Relaxed structures: CaSn2ZnSe4

Hydrostatic pressure was applied to CaSn2ZnSe4. The atoms and the lattice relaxed at each pressure.

CaSn2ZnSe4 (P4mm), at 1 GPa, relaxed in rev-vdW-DF2 (VASP):
{"group": "P4mm", "cell": {"a": 5.091, "c": 7.765}, "sites": [["Ca", "1a", 0, 0, 0.6745], ["Se", "2c", 0, 0.5, 0.4788], ["Se", "2c", 0, 0.5, 0.9438], ["Sn", "1a", 0, 0, 0.1487], ["Sn", "1b", 0.5, 0.5, 0.3412], ["Zn", "1b", 0.5, 0.5, 0.9906]]}

CaSn2ZnSe4 (P4mm), at 2 GPa, relaxed in rev-vdW-DF2 (VASP):
{"group": "P4mm", "cell": {"a": 5.069, "c": 7.641}, "sites": [["Ca", "1a", 0, 0, 0.6793], ["Se", "2c", 0, 0.5, 0.4784], ["Se", "2c", 0, 0.5, 0.9437], ["Sn", "1a", 0, 0, 0.1561], ["Sn", "1b", 0.5, 0.5, 0.338], ["Zn", "1b", 0.5, 0.5, 0.9823]]}

CaSn2ZnSe4 (P4mm), at 4 GPa, relaxed in rev-vdW-DF2 (VASP):
{"group": "P4mm", "cell": {"a": 5.032, "c": 7.426}, "sites": [["Ca", "1a", 0, 0, 0.688], ["Se", "2c", 0, 0.5, 0.4783], ["Se", "2c", 0, 0.5, 0.9458], ["Sn", "1a", 0, 0, 0.1708], ["Sn", "1b", 0.5, 0.5, 0.3307], ["Zn", "1b", 0.5, 0.5, 0.9623]]}
